Relaxed structures: Zr5Cu3

Biaxial strain was applied to Zr5Cu3 in the (001) plane. Positive strain is tensile. The atoms and the rest of the lattice relaxed, so that the only stress is the imposed one.

Zr5Cu3 (P4/mmm), relaxed in PBEsol (VASP):
{"group": "P4/mmm", "cell": {"a": 3.179, "c": 14.433}, "sites": [["Cu", "1b", 0, 0, 0.5], ["Cu", "2h", 0.5, 0.5, 0.1161], ["Zr", "1a", 0, 0, 0], ["Zr", "2g", 0, 0, 0.2339], ["Zr", "2h", 0.5, 0.5, 0.3815]]}

Zr5Cu3 (P4/mmm), relaxed in MS-PBEl (VASP):
{"group": "P4/mmm", "cell": {"a": 3.21, "c": 14.529}, "sites": [["Cu", "1b", 0, 0, 0.5], ["Cu", "2h", 0.5, 0.5, 0.1156], ["Zr", "1a", 0, 0, 0], ["Zr", "2g", 0, 0, 0.2336], ["Zr", "2h", 0.5, 0.5, 0.3815]]}

Zr5Cu3 (P4/mmm), +0.5% biaxial strain in the (001) plane, relaxed in r2SCAN (VASP):
{"group": "P4/mmm", "cell": {"a": 3.225, "c": 14.504}, "sites": [["Cu", "1b", 0, 0, 0.5], ["Cu", "2h", 0.5, 0.5, 0.1141], ["Zr", "1a", 0, 0, 0], ["Zr", "2g", 0, 0, 0.2335], ["Zr", "2h", 0.5, 0.5, 0.3812]]}

Zr5Cu3 (P4/mmm), +0.5% biaxial strain in the (001) plane, relaxed in PBEsol (VASP):
{"group": "P4/mmm", "cell": {"a": 3.195, "c": 14.336}, "sites": [["Cu", "1b", 0, 0, 0.5], ["Cu", "2h", 0.5, 0.5, 0.116], ["Zr", "1a", 0, 0, 0], ["Zr", "2g", 0, 0, 0.2337], ["Zr", "2h", 0.5, 0.5, 0.3815]]}

Zr5Cu3 (P4/mmm), +1% biaxial strain in the (001) plane, relaxed in r2SCAN (VASP):
{"group": "P4/mmm", "cell": {"a": 3.242, "c": 14.415}, "sites": [["Cu", "1b", 0, 0, 0.5], ["Cu", "2h", 0.5, 0.5, 0.114], ["Zr", "1a", 0, 0, 0], ["Zr", "2g", 0, 0, 0.2333], ["Zr", "2h", 0.5, 0.5, 0.3812]]}

Zr5Cu3 (P4/mmm), +1% biaxial strain in the (001) plane, relaxed in PBEsol (VASP):
{"group": "P4/mmm", "cell": {"a": 3.211, "c": 14.24}, "sites": [["Cu", "1b", 0, 0, 0.5], ["Cu", "2h", 0.5, 0.5, 0.116], ["Zr", "1a", 0, 0, 0], ["Zr", "2g", 0, 0, 0.2336], ["Zr", "2h", 0.5, 0.5, 0.3816]]}

Zr5Cu3 (P4/mmm), +1.5% biaxial strain in the (001) plane, relaxed in r2SCAN (VASP):
{"group": "P4/mmm", "cell": {"a": 3.258, "c": 14.324}, "sites": [["Cu", "1b", 0, 0, 0.5], ["Cu", "2h", 0.5, 0.5, 0.1139], ["Zr", "1a", 0, 0, 0], ["Zr", "2g", 0, 0, 0.2332], ["Zr", "2h", 0.5, 0.5, 0.3812]]}

Zr5Cu3 (P4/mmm), +1.5% biaxial strain in the (001) plane, relaxed in PBEsol (VASP):
{"group": "P4/mmm", "cell": {"a": 3.227, "c": 14.145}, "sites": [["Cu", "1b", 0, 0, 0.5], ["Cu", "2h", 0.5, 0.5, 0.1161], ["Zr", "1a", 0, 0, 0], ["Zr", "2g", 0, 0, 0.2334], ["Zr", "2h", 0.5, 0.5, 0.3817]]}

Zr5Cu3 (P4/mmm), +1.5% biaxial strain in the (001) plane, relaxed in MS-PBEl (VASP):
{"group": "P4/mmm", "cell": {"a": 3.258, "c": 14.276}, "sites": [["Cu", "1b", 0, 0, 0.5], ["Cu", "2h", 0.5, 0.5, 0.1156], ["Zr", "1a", 0, 0, 0], ["Zr", "2g", 0, 0, 0.2332], ["Zr", "2h", 0.5, 0.5, 0.3815]]}

Zr5Cu3 (P4/mmm), +1.5% biaxial strain in the (001) plane, other dimensions held, relaxed in r2SCAN (VASP):
{"group": "P4/mmm", "cell": {"a": 3.258, "c": 14.593}, "sites": [["Cu", "1b", 0, 0, 0.5], ["Cu", "2h", 0.5, 0.5, 0.1133], ["Zr", "1a", 0, 0, 0], ["Zr", "2g", 0, 0, 0.2334], ["Zr", "2h", 0.5, 0.5, 0.3809]]}

Zr5Cu3 (P4/mmm), +1.5% biaxial strain in the (001) plane, other dimensions held, relaxed in PBEsol (VASP):
{"group": "P4/mmm", "cell": {"a": 3.227, "c": 14.433}, "sites": [["Cu", "1b", 0, 0, 0.5], ["Cu", "2h", 0.5, 0.5, 0.1155], ["Zr", "1a", 0, 0, 0], ["Zr", "2g", 0, 0, 0.2337], ["Zr", "2h", 0.5, 0.5, 0.3813]]}
